Relaxed structures: Ca2Ti2MnO8

One point defect at a time was put into Ca2Ti2MnO8: O vacancy (next to 2 Ti); H interstitial; F interstitial. The perfect cell has 26 atoms. Its lattice was held, and the atoms relaxed.

A neutral O vacancy (next to 2 Ti) in Ca2Ti2MnO8 (C2/m), 26-atom cell, spin-polarized, relaxed in PBEsol:
25
Lattice="-6.0267 0 0 3.0133 5.513 0 0 -3.4017 -9.236" pbc="T T T"
Ti -4.442 -3.396 -9.226
Ti -1.585 -3.396 -9.226
O -3.013 -2.201 -8.922
O 0 -2.175 -8.726
Ca -3.013 -0.362 -7.629
O -1.742 1.63 -7.291
O 1.742 1.63 -7.291
Mn -3.013 2.882 -6.896
Ca 0 0.522 -6.716
O -4.673 -1.351 -6.484
O -1.354 -1.351 -6.484
O -3.013 2.689 -5.029
Ti -4.623 -1.404 -4.581
Ti -1.404 -1.404 -4.581
O -3.013 -0.455 -4.523
O 0 -0.151 -4.403
Ca -3.013 1.389 -3.069
O -1.566 3.247 -2.957
O 1.566 3.247 -2.957
Mn -3.013 4.537 -2.196
O -4.647 0.498 -1.761
O -1.38 0.498 -1.761
Ca 0 2.425 -1.513
O -3.013 4.216 -0.303
O 0 4.207 -0.009

A neutral H interstitial in Ca2Ti2MnO8 (C2/m), 26-atom cell, spin-polarized, relaxed in PBEsol:
27
Lattice="-6.0267 0 0 3.0133 5.513 0 0 -3.4017 -9.236" pbc="T T T"
Ti -4.482 -3.239 -9.205
Ti -1.469 -3.239 -9.205
O -2.976 -2.117 -9.077
O 0.038 -2.011 -8.877
H 0.038 0.086 -8.791
Ca -2.976 -0.271 -7.65
O -1.657 1.662 -7.411
O 1.732 1.662 -7.411
Mn -5.989 -2.513 -6.955
O -4.703 -1.187 -6.502
O -1.248 -1.187 -6.502
Ca 0.038 0.808 -6.12
O -2.976 2.587 -5.099
Ti -4.41 -1.676 -4.665
Ti -1.541 -1.676 -4.665
O 0.038 2.576 -4.722
O -2.976 -0.43 -4.511
O 0.038 -0.418 -4.175
Ca -2.976 1.37 -3.104
O -1.704 3.392 -2.797
O 1.779 3.392 -2.797
Mn -5.989 -0.827 -2.325
O -4.671 0.466 -1.881
O -1.281 0.466 -1.881
Ca 0.038 2.429 -1.834
O -2.976 4.358 -0.443
O 0.038 4.205 -0.226

A neutral F interstitial in Ca2Ti2MnO8 (C2/m), 26-atom cell, spin-polarized, relaxed in PBEsol:
27
Lattice="-6.0267 0 0 3.0133 5.513 0 0 -3.4017 -9.236" pbc="T T T"
Ti -4.398 -3.036 -9.232
F 1.469 -0.443 -9.199
O -2.794 -2.191 -8.982
O -0.137 -2.187 -8.729
Ca -2.941 -0.297 -7.689
O 1.712 1.615 -7.371
O -1.708 1.773 -7.388
Mn -0.027 -2.528 -6.952
O -4.757 -1.234 -6.485
O -1.294 -1.211 -6.452
Ca -0.02 0.803 -6.171
O -3.038 2.609 -5.082
O -0.006 2.621 -4.755
Ti -4.441 -1.635 -4.635
Ti -1.605 -1.647 -4.605
O -3.027 -0.387 -4.487
O 0 -0.364 -4.155
Ca -3.02 1.43 -3.066
O -1.738 3.45 -2.788
O 1.723 3.471 -2.754
Mn 0.002 -0.743 -2.297
O -4.768 0.649 -1.882
O -1.349 0.445 -1.837
Ca -0.101 2.519 -1.535
O -2.902 4.428 -0.534
O -0.317 4.416 -0.296
Ti 1.348 5.208 -0.014
